Relaxed structures: TaWGe2Si2

Films of TaWGe2Si2 with (010) faces were cut to different thicknesses. Each has the bulk's composition, and bare surfaces. Indices refer to the conventional cell of the ordered crystal (Amm2). On the tetragonal axes of the simpler crystal in which Ta and W aren't told apart, (010) is of the type {110}. The in-plane lattice was held at the bulk's, and all atoms relaxed.

The (010) surface of TaWGe2Si2 (Amm2), 4.6 Å film, relaxed in PBEsol (GPAW):
12
Lattice="4.6463 0 0 0 8.1454 0 0 0 15.3244" pbc="T T F"
Ge 0 6.586 6.126
Ge 2.323 2.71 6.28
Si 0 1.561 6.404
Si 2.323 5.456 6.585
Ta 2.323 8.127 6.641
W 0 4.07 7.001
W 0 8.143 8.324
Si 2.323 1.383 8.739
Ta 2.323 4.054 8.683
Si 0 5.633 8.92
Ge 2.323 6.782 9.044
Ge 0 2.513 9.199

The (010) surface of TaWGe2Si2 (Amm2), 7.0 Å film, relaxed in PBEsol (GPAW):
18
Lattice="4.6463 0 0 0 8.1454 0 0 0 17.6488" pbc="T T F"
Ge 2.323 2.814 6.228
Ge 0 6.804 6.389
Si 2.323 5.36 6.502
Ta 2.323 0.035 6.568
Si 0 1.355 6.581
W 0 4.095 6.722
Si 2.323 1.295 8.824
Ge 0 2.68 8.824
Ta 2.323 4.022 8.824
Si 0 5.423 8.824
Ge 2.323 6.785 8.824
W 0 8.103 8.824
W 0 4.095 10.927
Ta 2.323 0.035 11.081
Si 0 1.355 11.067
Si 2.323 5.36 11.147
Ge 0 6.804 11.26
Ge 2.323 2.814 11.421

The (010) surface of TaWGe2Si2 (Amm2), 9.3 Å film, relaxed in PBEsol (GPAW):
24
Lattice="4.6463 0 0 0 8.1454 0 0 0 19.9732" pbc="T T F"
Ge 2.323 2.795 6.296
Si 2.323 5.34 6.449
Ge 0 6.806 6.402
Ta 2.323 0.037 6.496
Si 0 1.36 6.575
W 0 4.094 6.716
Si 2.323 1.313 8.768
Ge 0 2.697 8.846
Ta 2.323 4.067 8.817
Si 0 5.421 8.823
Ge 2.323 6.79 8.762
W 0 0.007 8.865
Si 0 1.348 11.15
W 0 4.08 11.108
Ge 0 6.77 11.127
Ge 2.323 2.718 11.212
Si 2.323 5.386 11.205
Ta 2.323 8.14 11.156
W 0 0.021 13.257
Si 0 5.433 13.398
Si 2.323 1.267 13.525
Ta 2.323 4.11 13.478
Ge 0 2.733 13.572
Ge 2.323 6.867 13.677
